Relaxed structures: SnPtS2Se2

In SnPtS2Se2, every Sn atom was replaced by Ge or Pb. Each began in the structure of SnPtS2Se2, and the atoms and the lattice relaxed within its symmetry.

SnPtS2Se2 (Imm2), relaxed in r2SCAN (our DFT code):
{"group": "Imm2", "cell": {"a": 7.332, "b": 7.525, "c": 10.379}, "sites": [["Pt", "4c", 0.2462, 0, 0.6269], ["S", "4c", 0.2466, 0.5, 0.3615], ["S", "4d", 0, 0.2133, 0.6251], ["Se", "4c", 0.2411, 0.5, 0.8859], ["Se", "4d", 0, 0.2763, 0.1218], ["Sn", "4d", 0, 0.2551, 0.3788]]}

SnPtS2Se2 (Imm2), relaxed in PBEsol (our DFT code):
{"group": "Imm2", "cell": {"a": 7.291, "b": 7.477, "c": 10.302}, "sites": [["Pt", "4c", 0.2459, 0.5, 0.6273], ["S", "4c", 0.2488, 0, 0.3615], ["S", "4d", 0, 0.2875, 0.6264], ["Se", "4c", 0.2379, 0, 0.8857], ["Se", "4d", 0, 0.2235, 0.1204], ["Sn", "4d", 0, 0.2453, 0.3787]]}

SnPtS2Se2 (Imm2), relaxed in rev-vdW-DF2 (CP2K):
{"group": "Imm2", "cell": {"a": 7.351, "b": 7.609, "c": 10.415}, "sites": [["Pt", "4c", 0.2457, 0, 0.6273], ["S", "4c", 0.2482, 0, 0.8623], ["S", "4d", 0, 0.2136, 0.6284], ["Se", "4c", 0.2362, 0.5, 0.8843], ["Se", "4d", 0, 0.2745, 0.1191], ["Sn", "4d", 0, 0.2546, 0.3786]]}

GePtS2Se2 (Imm2), relaxed in PBEsol (our DFT code):
{"group": "Imm2", "cell": {"a": 7.001, "b": 7.236, "c": 9.967}, "sites": [["Ge", "4c", 0.2446, 0, 0.1215], ["Pt", "4d", 0, 0.2544, 0.3724], ["S", "4c", 0.2275, 0.5, 0.3816], ["S", "4d", 0, 0.236, 0.1315], ["Se", "4c", 0.2384, 0, 0.3726], ["Se", "4d", 0, 0.2483, 0.6205]]}

GePtS2Se2 (Imm2), relaxed in rev-vdW-DF2 (CP2K):
{"group": "Imm2", "cell": {"a": 7.122, "b": 7.285, "c": 10.095}, "sites": [["Ge", "4c", 0.2446, 0.5, 0.1215], ["Pt", "4d", 0, 0.2453, 0.3724], ["S", "4c", 0.2288, 0, 0.3801], ["S", "4d", 0, 0.2612, 0.1313], ["Se", "4c", 0.2401, 0.5, 0.3739], ["Se", "4d", 0, 0.2542, 0.6208]]}

PbPtS2Se2 (Imm2), relaxed in PBEsol (our DFT code):
{"group": "Imm2", "cell": {"a": 7.228, "b": 7.825, "c": 10.612}, "sites": [["Pb", "4d", 0, 0.2558, 0.3784], ["Pt", "4c", 0.2459, 0, 0.6271], ["S", "4c", 0.2384, 0, 0.8536], ["S", "4d", 0, 0.2035, 0.6299], ["Se", "4c", 0.225, 0.5, 0.8932], ["Se", "4d", 0, 0.2846, 0.1178]]}

PbPtS2Se2 (Imm2), relaxed in rev-vdW-DF2 (CP2K):
{"group": "Imm2", "cell": {"a": 7.301, "b": 7.974, "c": 10.696}, "sites": [["Pb", "4d", 0, 0.2564, 0.3786], ["Pt", "4c", 0.2456, 0, 0.6271], ["S", "4c", 0.2356, 0, 0.8551], ["S", "4d", 0, 0.2042, 0.6325], ["Se", "4c", 0.225, 0.5, 0.8906], ["Se", "4d", 0, 0.2829, 0.1161]]}

GePtS2Se2 (Imm2), held on the lattice of SnPtS2Se2, relaxed in r2SCAN (our DFT code):
{"group": "Imm2", "cell": {"a": 7.332, "b": 7.526, "c": 10.378}, "sites": [["Ge", "4d", 0, 0.243, 0.378], ["Pt", "4c", 0.2456, 0.5, 0.6266], ["S", "4c", 0.2316, 0, 0.3633], ["S", "4d", 0, 0.2855, 0.614], ["Se", "4c", 0.2451, 0.5, 0.3856], ["Se", "4d", 0, 0.2238, 0.1325]]}

GePtS2Se2 (Imm2), held on the lattice of SnPtS2Se2, relaxed in PBEsol (our DFT code):
{"group": "Imm2", "cell": {"a": 7.292, "b": 7.478, "c": 10.303}, "sites": [["Ge", "4d", 0, 0.2566, 0.378], ["Pt", "4c", 0.2452, 0, 0.627], ["S", "4c", 0.2329, 0.5, 0.3631], ["S", "4d", 0, 0.2137, 0.6149], ["Se", "4c", 0.2468, 0, 0.3853], ["Se", "4d", 0, 0.2764, 0.1317]]}

GePtS2Se2 (Imm2), held on the lattice of SnPtS2Se2, relaxed in rev-vdW-DF2 (CP2K):
{"group": "Imm2", "cell": {"a": 7.35, "b": 7.61, "c": 10.416}, "sites": [["Ge", "4d", 0, 0.2566, 0.3778], ["Pt", "4c", 0.2451, 0, 0.6271], ["S", "4c", 0.2364, 0.5, 0.3638], ["S", "4d", 0, 0.2148, 0.6174], ["Se", "4c", 0.2499, 0.5, 0.8842], ["Se", "4d", 0, 0.2744, 0.1297]]}
